Relaxed structures: WMoSe3Te

In WMoSe3Te, every Mo atom was replaced by Ti, Zr, Nb or Re. Each began in the structure of WMoSe3Te, and the atoms and the lattice relaxed within its symmetry.

WMoSe3Te (P3m1), relaxed in rev-vdW-DF2 (VASP):
{"group": "P3m1", "cell": {"a": 3.361, "c": 13.292}, "sites": [["Mo", "1b", "1/3", "2/3", 0.7458], ["Se", "1b", "1/3", "2/3", 0.385], ["Se", "1c", "2/3", "1/3", 0.6209], ["Se", "1c", "2/3", "1/3", 0.8704], ["Te", "1b", "1/3", "2/3", 0.1172], ["W", "1c", "2/3", "1/3", 0.2606]]}

WTiSe3Te (P3m1), relaxed in rev-vdW-DF2 (VASP):
{"group": "P3m1", "cell": {"a": 3.448, "c": 12.998}, "sites": [["Se", "1b", "1/3", "2/3", 0.3852], ["Se", "1c", "2/3", "1/3", 0.6209], ["Se", "1c", "2/3", "1/3", 0.8703], ["Te", "1b", "1/3", "2/3", 0.117], ["Ti", "1b", "1/3", "2/3", 0.7453], ["W", "1c", "2/3", "1/3", 0.2614]]}

WZrSe3Te (P3m1), relaxed in rev-vdW-DF2 (VASP):
{"group": "P3m1", "cell": {"a": 3.55, "c": 13.145}, "sites": [["Se", "1b", "1/3", "2/3", 0.3809], ["Se", "1c", "2/3", "1/3", 0.614], ["Se", "1c", "2/3", "1/3", 0.8772], ["Te", "1b", "1/3", "2/3", 0.1215], ["W", "1c", "2/3", "1/3", 0.2613], ["Zr", "1b", "1/3", "2/3", 0.7452]]}

WNbSe3Te (P3m1), relaxed in rev-vdW-DF2 (VASP):
{"group": "P3m1", "cell": {"a": 3.436, "c": 13.107}, "sites": [["Nb", "1b", "1/3", "2/3", 0.7463], ["Se", "1b", "1/3", "2/3", 0.3837], ["Se", "1c", "2/3", "1/3", 0.6176], ["Se", "1c", "2/3", "1/3", 0.8749], ["Te", "1b", "1/3", "2/3", 0.117], ["W", "1c", "2/3", "1/3", 0.2604]]}

WReSe3Te (P3m1), spin-polarized, unstable to distortion according to a learned potential, relaxed in rev-vdW-DF2 (VASP):
{"group": "P3m1", "cell": {"a": 3.413, "c": 13.017}, "sites": [["Re", "1b", "1/3", "2/3", 0.7456], ["Se", "1b", "1/3", "2/3", 0.3864], ["Se", "1c", "2/3", "1/3", 0.6242], ["Se", "1c", "2/3", "1/3", 0.867], ["Te", "1b", "1/3", "2/3", 0.116], ["W", "1c", "2/3", "1/3", 0.2608]]}

WZrSe3Te (P3m1), held on the lattice of WMoSe3Te, relaxed in rev-vdW-DF2 (VASP):
{"group": "P3m1", "cell": {"a": 3.361, "c": 13.295}, "sites": [["Se", "1b", "1/3", "2/3", 0.3844], ["Se", "1c", "2/3", "1/3", 0.6109], ["Se", "1c", "2/3", "1/3", 0.8812], ["Te", "1b", "1/3", "2/3", 0.1171], ["W", "1c", "2/3", "1/3", 0.2607], ["Zr", "1b", "1/3", "2/3", 0.7457]]}
